Relaxed structures: CaAg

Films of CaAg with (010) faces were cut to different thicknesses. Each has the bulk's composition, and bare surfaces. The in-plane lattice was held at the bulk's, and all atoms relaxed.

The (010) surface of CaAg (Cmcm), 5.7 Å film, relaxed in PBE (VASP):
4
Lattice="4.6211 0 0 0 4.1263 0 0 0 16.2241" pbc="T T F"
Ca 1.155 2.063 6.572
Ag 3.466 0 7.267
Ag 1.155 0 8.957
Ca 3.466 2.063 9.652

The (010) surface of CaAg (Cmcm), 5.7 Å film, relaxed in LDA (SIESTA):
4
Lattice="4.4653 0 0 0 3.9762 0 0 0 16.2241" pbc="T T F"
Ca 1.116 1.988 6.625
Ag 3.349 0 7.291
Ag 1.116 0 8.933
Ca 3.349 1.988 9.599

The (010) surface of CaAg (Cmcm), 11.4 Å film, relaxed in PBE (VASP):
8
Lattice="4.6211 0 0 0 4.1263 0 0 0 21.9221" pbc="T T F"
Ca 1.155 2.063 6.569
Ag 3.466 0 7.261
Ag 1.155 0 8.961
Ca 3.466 2.063 9.729
Ca 1.155 0 12.193
Ag 3.466 2.063 12.961
Ag 1.155 2.063 14.661
Ca 3.466 0 15.354

The (010) surface of CaAg (Cmcm), 11.4 Å film, relaxed in LDA (SIESTA):
8
Lattice="4.4653 0 0 0 3.9762 0 0 0 21.9221" pbc="T T F"
Ca 1.116 1.988 6.716
Ag 3.349 0 7.385
Ag 1.116 0 9.027
Ca 3.349 1.988 9.784
Ca 1.116 0 12.138
Ag 3.349 1.988 12.896
Ag 1.116 1.988 14.537
Ca 3.349 0 15.206

The (010) surface of CaAg (Cmcm), 17.1 Å film, relaxed in PBE (VASP):
12
Lattice="4.6211 0 0 0 4.1263 0 0 0 27.6202" pbc="T T F"
Ca 1.155 2.063 6.558
Ag 3.466 0 7.251
Ag 1.155 0 8.956
Ca 3.466 2.063 9.723
Ca 1.155 0 12.191
Ag 3.466 2.063 12.953
Ag 1.155 2.063 14.667
Ca 3.466 0 15.429
Ca 1.155 2.063 17.897
Ag 3.466 0 18.664
Ag 1.155 0 20.37
Ca 3.466 2.063 21.063

The (010) surface of CaAg (Cmcm), 17.1 Å film, relaxed in LDA (SIESTA):
12
Lattice="4.4653 0 0 0 3.9762 0 0 0 27.6202" pbc="T T F"
Ca 1.116 1.988 6.799
Ag 3.349 0 7.468
Ag 1.116 0 9.119
Ca 3.349 1.988 9.876
Ca 1.116 0 12.233
Ag 3.349 1.988 12.988
Ag 1.116 1.988 14.632
Ca 3.349 0 15.387
Ca 1.116 1.988 17.745
Ag 3.349 0 18.502
Ag 1.116 0 20.152
Ca 3.349 1.988 20.821

The (010) surface of CaAg (Cmcm), 22.8 Å film, relaxed in PBE (VASP):
16
Lattice="4.6211 0 0 0 4.1263 0 0 0 33.3182" pbc="T T F"
Ca 1.155 2.063 6.542
Ag 3.466 0 7.228
Ag 1.155 0 8.939
Ca 3.466 2.063 9.705
Ca 1.155 0 12.178
Ag 3.466 2.063 12.938
Ag 1.155 2.063 14.663
Ca 3.466 0 15.422
Ca 1.155 2.063 17.896
Ag 3.466 0 18.655
Ag 1.155 0 20.38
Ca 3.466 2.063 21.14
Ca 1.155 0 23.613
Ag 3.466 2.063 24.379
Ag 1.155 2.063 26.09
Ca 3.466 0 26.776

The (010) surface of CaAg (Cmcm), 22.8 Å film, relaxed in LDA (SIESTA):
16
Lattice="4.4653 0 0 0 3.9762 0 0 0 33.3182" pbc="T T F"
Ca 1.116 1.988 6.874
Ag 3.349 0 7.534
Ag 1.116 0 9.19
Ca 3.349 1.988 9.946
Ca 1.116 0 12.312
Ag 3.349 1.988 13.062
Ag 1.116 1.988 14.724
Ca 3.349 0 15.475
Ca 1.116 1.988 17.843
Ag 3.349 0 18.594
Ag 1.116 0 20.256
Ca 3.349 1.988 21.006
Ca 1.116 0 23.372
Ag 3.349 1.988 24.128
Ag 1.116 1.988 25.784
Ca 3.349 0 26.444
